Relaxed structures: BaBiO3

In BaBiO3, one Bi atom in 6 (site 2 of 2) was replaced by Ti or W. All runs used one cell of 30 atoms, in which the atoms and the lattice relaxed.

BaBiO3 (C2/m), relaxed in r2SCAN+D3(BJ):
{"group": "C2/m", "cell": {"a": 10.606, "b": 6.128, "c": 6.191, "beta": 125.36}, "sites": [["Ba", "4i", 0.2489, 0, 0.7427], ["Bi", "2a", 0, 0, 0], ["Bi", "2d", 0, 0.5, 0.5], ["O", "4i", 0.2395, 0.5, 0.8121], ["O", "8j", 0.0399, 0.2576, 0.3014]]}

Ti substituting for Bi (site 2 of 2) in BaBiO3 (C2/m), 1 in 6, relaxed in r2SCAN:
30
Lattice="-3.5389 0.0021 4.9778 7.0044 0.0067 5.0132 5.2755 9.1238 0.0244" pbc="T T T"
Ba 1.786 2.918 1.319
O 4.578 4.566 1.431
O 4.589 7.55 1.461
Bi 3.493 6.063 2.502
O 7.809 7.754 3.541
O 2.504 1.459 3.593
O 2.419 4.554 3.566
O 2.401 7.539 3.557
Ba 5.197 2.942 3.684
Ba 0.035 0.005 3.763
O 4.989 0.049 3.949
O -0.26 2.99 4.006
O 4.991 6.118 4.015
Bi 1.733 2.96 4.995
Bi 7.006 6.119 5.012
Bi 12.194 9.128 4.986
O 3.722 3.062 5.977
O 9.009 6.103 6.001
O -1.384 0.059 6.13
Ba 3.404 0.01 6.188
Ba 3.473 6.135 6.277
O 1.022 1.466 6.442
O 6.301 1.567 6.453
O 6.335 4.551 6.482
O 6.254 7.756 6.519
Bi 5.231 3.06 7.496
Ti 5.209 9.05 7.459
O 4.152 1.575 8.534
O 4.161 4.57 8.52
Ba 6.965 6.133 8.71

Ti substituting for Bi (site 2 of 2) in BaBiO3 (C2/m), 1 in 6, relaxed in r2SCAN+D3(BJ):
30
Lattice="-3.5281 0.0015 4.9626 6.9743 0.0046 4.9916 5.2539 9.0897 0.0192" pbc="T T T"
Ba 1.773 2.916 1.307
O 4.565 4.549 1.424
O 4.573 7.525 1.454
Bi 3.48 6.038 2.491
O 2.401 4.537 3.545
O 2.398 7.515 3.546
O 7.766 7.722 3.523
O 2.496 1.443 3.565
Ba 5.181 2.934 3.671
Ba 0.029 0.004 3.753
O 4.96 0.037 3.927
O -0.26 2.978 3.992
O 4.969 6.083 4.002
Bi 1.723 2.949 4.974
Bi 6.973 6.105 4.99
Bi 12.156 9.092 4.968
O 3.704 3.04 5.952
O 8.972 6.082 5.972
O -1.401 0.05 6.099
Ba 3.391 0.006 6.168
Ba 3.462 6.119 6.257
O 1.006 1.448 6.419
O 6.274 1.555 6.425
O 6.309 4.534 6.451
O 6.219 7.721 6.484
Ti 5.181 9.033 7.435
Bi 5.206 3.048 7.467
O 4.133 1.562 8.507
O 4.137 4.55 8.492
Ba 6.931 6.118 8.673

W substituting for Bi (site 2 of 2) in BaBiO3 (C2/m), 1 in 6, relaxed in r2SCAN:
{"group": "C2/m", "cell": {"a": 10.599, "b": 18.459, "c": 6.22, "beta": 125.43}, "sites": [["Ba", "4i", 0.2489, 0.5, 0.2589], ["Ba", "8j", 0.2477, 0.335, 0.7416], ["Bi", "2a", 0, 0, 0], ["Bi", "4g", 0, 0.332, 0], ["Bi", "4h", 0, 0.167, 0.5], ["O", "4i", 0.22, 0.5, 0.7959], ["O", "8j", 0.0403, 0.0849, 0.2938], ["O", "8j", 0.0408, 0.2518, 0.294], ["O", "8j", 0.0416, 0.4268, 0.3289], ["O", "8j", 0.2443, 0.1648, 0.8152], ["W", "2d", 0, 0.5, 0.5]]}

W substituting for Bi (site 2 of 2) in BaBiO3 (C2/m), 1 in 6, relaxed in PBEsol:
{"group": "C2/m", "cell": {"a": 10.534, "b": 18.359, "c": 6.187, "beta": 125.31}, "sites": [["Ba", "4i", 0.2492, 0.5, 0.2614], ["Ba", "8j", 0.2475, 0.335, 0.7387], ["Bi", "2a", 0, 0, 0], ["Bi", "4g", 0, 0.3329, 0], ["Bi", "4h", 0, 0.167, 0.5], ["O", "4i", 0.2193, 0.5, 0.8008], ["O", "8j", 0.0451, 0.4264, 0.3315], ["O", "8j", 0.0459, 0.0845, 0.2988], ["O", "8j", 0.0464, 0.2521, 0.3001], ["O", "8j", 0.2449, 0.1631, 0.8237], ["W", "2d", 0, 0.5, 0.5]]}

W substituting for Bi (site 2 of 2) in BaBiO3 (C2/m), 1 in 6, relaxed in r2SCAN+D3(BJ):
{"group": "C2/m", "cell": {"a": 10.563, "b": 18.378, "c": 6.204, "beta": 125.44}, "sites": [["Ba", "4i", 0.2497, 0.5, 0.2596], ["Ba", "8j", 0.2482, 0.3346, 0.7425], ["Bi", "2a", 0, 0, 0], ["Bi", "4g", 0, 0.3327, 0], ["Bi", "4h", 0, 0.1672, 0.5], ["O", "4i", 0.2203, 0.5, 0.7972], ["O", "8j", 0.0402, 0.0849, 0.2938], ["O", "8j", 0.0408, 0.2518, 0.2938], ["O", "8j", 0.0423, 0.4265, 0.3295], ["O", "8j", 0.2443, 0.1648, 0.8155], ["W", "2d", 0, 0.5, 0.5]]}
